Relaxed structures: Ti4TaC5

Hydrostatic pressure was applied to Ti4TaC5. The atoms and the lattice relaxed at each pressure.

Ti4TaC5 (I4/m), relaxed in LDA (our DFT code):
{"group": "I4/m", "cell": {"a": 6.789, "c": 4.299}, "sites": [["C", "2b", 0, 0, 0.5], ["C", "8h", 0.1004, 0.6977, 0], ["Ta", "2a", 0, 0, 0], ["Ti", "8h", 0.0993, 0.6988, 0.5]]}

Ti4TaC5 (I4/m), relaxed in r2SCAN+SOC (our DFT code):
{"group": "I4/m", "cell": {"a": 6.888, "c": 4.359}, "sites": [["C", "2b", 0, 0, 0.5], ["C", "8h", 0.1, 0.6986, 0], ["Ta", "2a", 0, 0, 0], ["Ti", "8h", 0.0991, 0.6986, 0.5]]}

Ti4TaC5 (I4/m), at 5 GPa, relaxed in r2SCAN (our DFT code):
{"group": "I4/m", "cell": {"a": 6.849, "c": 4.335}, "sites": [["C", "2b", 0, 0, 0.5], ["C", "8h", 0.1001, 0.6983, 0], ["Ta", "2a", 0, 0, 0], ["Ti", "8h", 0.0992, 0.6986, 0.5]]}

Ti4TaC5 (I4/m), at 5 GPa, relaxed in PBEsol (VASP):
{"group": "I4/m", "cell": {"a": 6.803, "c": 4.308}, "sites": [["C", "2b", 0, 0, 0.5], ["C", "8h", 0.1005, 0.6975, 0], ["Ta", "2a", 0, 0, 0], ["Ti", "8h", 0.0994, 0.6988, 0.5]]}

Ti4TaC5 (I4/m), at 5 GPa, relaxed in LDA (our DFT code):
{"group": "I4/m", "cell": {"a": 6.753, "c": 4.276}, "sites": [["C", "2b", 0, 0, 0.5], ["C", "8h", 0.1006, 0.6975, 0], ["Ta", "2a", 0, 0, 0], ["Ti", "8h", 0.0994, 0.6988, 0.5]]}

Ti4TaC5 (I4/m), at 5 GPa, relaxed in r2SCAN+SOC (our DFT code):
{"group": "I4/m", "cell": {"a": 6.848, "c": 4.334}, "sites": [["C", "2b", 0, 0, 0.5], ["C", "8h", 0.1001, 0.6984, 0], ["Ta", "2a", 0, 0, 0], ["Ti", "8h", 0.0992, 0.6986, 0.5]]}

Ti4TaC5 (I4/m), at 5 GPa, relaxed in HSE06 (our DFT code):
{"group": "I4/m", "cell": {"a": 6.817, "c": 4.316}, "sites": [["C", "2b", 0, 0, 0.5], ["C", "8h", 0.1004, 0.6976, 0], ["Ta", "2a", 0, 0, 0], ["Ti", "8h", 0.0993, 0.6986, 0.5]]}

Ti4TaC5 (I4/m), at 10 GPa, relaxed in r2SCAN (our DFT code):
{"group": "I4/m", "cell": {"a": 6.812, "c": 4.312}, "sites": [["C", "2b", 0, 0, 0.5], ["C", "8h", 0.1003, 0.698, 0], ["Ta", "2a", 0, 0, 0], ["Ti", "8h", 0.0992, 0.6987, 0.5]]}

Ti4TaC5 (I4/m), at 10 GPa, relaxed in PBEsol (VASP):
{"group": "I4/m", "cell": {"a": 6.766, "c": 4.285}, "sites": [["C", "2b", 0, 0, 0.5], ["C", "8h", 0.1007, 0.6973, 0], ["Ta", "2a", 0, 0, 0], ["Ti", "8h", 0.0995, 0.6988, 0.5]]}

Ti4TaC5 (I4/m), at 10 GPa, relaxed in LDA (our DFT code):
{"group": "I4/m", "cell": {"a": 6.718, "c": 4.255}, "sites": [["C", "2b", 0, 0, 0.5], ["C", "8h", 0.1007, 0.6972, 0], ["Ta", "2a", 0, 0, 0], ["Ti", "8h", 0.0995, 0.6989, 0.5]]}

Ti4TaC5 (I4/m), at 10 GPa, relaxed in r2SCAN+SOC (our DFT code):
{"group": "I4/m", "cell": {"a": 6.811, "c": 4.311}, "sites": [["C", "2b", 0, 0, 0.5], ["C", "8h", 0.1003, 0.6981, 0], ["Ta", "2a", 0, 0, 0], ["Ti", "8h", 0.0992, 0.6987, 0.5]]}

Ti4TaC5 (I4/m), at 10 GPa, relaxed in HSE06 (our DFT code):
{"group": "I4/m", "cell": {"a": 6.781, "c": 4.294}, "sites": [["C", "2b", 0, 0, 0.5], ["C", "8h", 0.1005, 0.6974, 0], ["Ta", "2a", 0, 0, 0], ["Ti", "8h", 0.0994, 0.6987, 0.5]]}

Ti4TaC5 (I4/m), at 15 GPa, relaxed in r2SCAN (our DFT code):
{"group": "I4/m", "cell": {"a": 6.777, "c": 4.29}, "sites": [["C", "2b", 0, 0, 0.5], ["C", "8h", 0.1004, 0.6978, 0], ["Ta", "2a", 0, 0, 0], ["Ti", "8h", 0.0993, 0.6987, 0.5]]}

Ti4TaC5 (I4/m), at 15 GPa, relaxed in PBEsol (VASP):
{"group": "I4/m", "cell": {"a": 6.732, "c": 4.264}, "sites": [["C", "2b", 0, 0, 0.5], ["C", "8h", 0.1008, 0.6971, 0], ["Ta", "2a", 0, 0, 0], ["Ti", "8h", 0.0995, 0.6989, 0.5]]}

Ti4TaC5 (I4/m), at 15 GPa, relaxed in LDA (our DFT code):
{"group": "I4/m", "cell": {"a": 6.686, "c": 4.234}, "sites": [["C", "2b", 0, 0, 0.5], ["C", "8h", 0.1008, 0.697, 0], ["Ta", "2a", 0, 0, 0], ["Ti", "8h", 0.0996, 0.6989, 0.5]]}

Ti4TaC5 (I4/m), at 15 GPa, relaxed in r2SCAN+SOC (our DFT code):
{"group": "I4/m", "cell": {"a": 6.776, "c": 4.289}, "sites": [["C", "2b", 0, 0, 0.5], ["C", "8h", 0.1004, 0.6979, 0], ["Ta", "2a", 0, 0, 0], ["Ti", "8h", 0.0993, 0.6987, 0.5]]}

Ti4TaC5 (I4/m), at 15 GPa, relaxed in HSE06 (our DFT code):
{"group": "I4/m", "cell": {"a": 6.748, "c": 4.273}, "sites": [["C", "2b", 0, 0, 0.5], ["C", "8h", 0.1006, 0.6972, 0], ["Ta", "2a", 0, 0, 0], ["Ti", "8h", 0.0994, 0.6987, 0.5]]}
